Monoclinic Sr2HfZrS4O2 from first principles

This crystal was built from Sr2HfTiO6 (I4/m; itself made from SrTiO3 by substitution) by replacing Ti by Zr, then replacing 66.7% of the O by S in an ordered pattern.

We optimised the atoms and lattice with plane-wave LDA in Quantum ESPRESSO, keeping the symmetry. We then ran the hybrid HSE06 (VASP) on the result. For comparison we relaxed it with the machine-learned potential MACE-MPA-0.

Computing times, on virtual CPUs of a shared server
Method | k-points | One run
LDA (Quantum ESPRESSO) | 6×6×6 | 3.5 min on 8 CPUs
r2SCAN+rVV10 (VASP) | 6×6×6 | not given
HSE06 (VASP) | 3×3×3 | not given
MACE-MPA-0 | n/a | under 1 s on 1 CPU
One run is the wall time to compute the 10-atom cell from scratch, at fixed geometry with those k-points, plus any analysis of its bands, orbitals and charges, which differs between methods.

The cell's proportions changed by 23% as it relaxed. A machine-learned potential finds that this structure, once disturbed, distorts and gains at least 14 meV per atom. The formation energy's elemental references include the S8 molecule.

The crystal is monoclinic (C2/m). Its primitive cell in POSCAR format:
Sr2HfZrS4O2
1.0
-2.7977 2.7935 4.9972
2.7977 -2.7935 4.9972
3.4348 3.4314 -4.9972
O S Zr Sr Hf
2 4 1 2 1
Direct
0.806 0.3079 0.1139
0.194 0.6921 0.8861
0.3098 0.1914 0.5013
0.6902 0.8086 0.4987
0.7491 0.7491 0
0.2509 0.2509 0
0 0 0
0.8081 0.3081 0.5
0.1919 0.6919 0.5
0.5 0.5 0

Hf has 2 O at 2.04 and 4 S at 2.47 to 2.49 Å; Zr has 2 O at 2.06 and 4 S at 2.48 to 2.51 Å.

At 0 K, MACE-MPA-0 finds it unstable, with imaginary vibration at the zone centre (down to 83i cm⁻¹).

Property | Method and value
Band gap (eV) | LDA gives 0.79, HSE06 gives 1.73
Formation energy (eV/atom) | LDA gives −2.525, MACE-MPA-0 gives −2.290
Volume per atom (Å³) | LDA gives 19.18, MACE-MPA-0 gives 20.31

In LDA the gap is indirect; the valence edge is mainly S p; the conduction edge is mainly Zr d and Hf d.